Computed properties of CdRuPSb (R3m)

This crystal was modelled from CdRuPAs (R3m; itself made from InP by substitution) by replacing As by Sb.

PBE: plane-wave DFT, gave the structure
PET-OMAD-S: machine-learned potential, relaxed for itself

Computing times, on virtual CPUs of a shared Intel Xeon (Granite Rapids) server
Method | k-points | One run
PBE | 12×12×12 | 2.6 min on 1 CPU
r2SCAN | 12×12×12 | 2.2 min on 1 CPU
PET-OMAD-S | n/a | under 1 s on 1 CPU
One run is the wall time to compute the 4-atom cell from scratch, at fixed geometry with those k-points, plus any analysis of its bands, orbitals and charges, which differs between methods.

A machine-learned potential finds that this structure, once disturbed, distorts and gains at least 166 meV per atom. The density of states is a broadened average over interpolated bands, and can be 20% or more from the value at the Fermi level itself. The formation energy's elemental references include orthorhombic P. The Fermi velocity is from interpolated bands, which at times puts it 10 to 20% too low.

The crystal is trigonal (R3m). Its primitive cell in POSCAR format:
CdRuPSb
1.0
-3.8523 0 0
1.9261 -3.3362 0
1.9261 1.1121 7.3182
P Sb Ru Cd
1 1 1 1
Direct
0.7254 0.8627 0.5881
0.793 0.3965 0.1895
0.0269 0.5134 0.5403
0.9547 0.9774 0.9321

Property | Method and value
Formation energy (eV/atom) | PBE gives 0.078, PET-OMAD-S gives 0.061
Volume per atom (Å³) | PBE gives 23.51, PET-OMAD-S gives 22.42
Density of states at E_F (states/eV per atom) | PBE gives 0.53
Mean Fermi velocity (10⁵ m/s) | PBE gives 6.3

It has no band gap in PBE, and the states at the Fermi level are mainly Sb p and Ru d.

At 0 K, PET-OMAD-S finds it unstable against strain. In PBE it is unstable against its elements.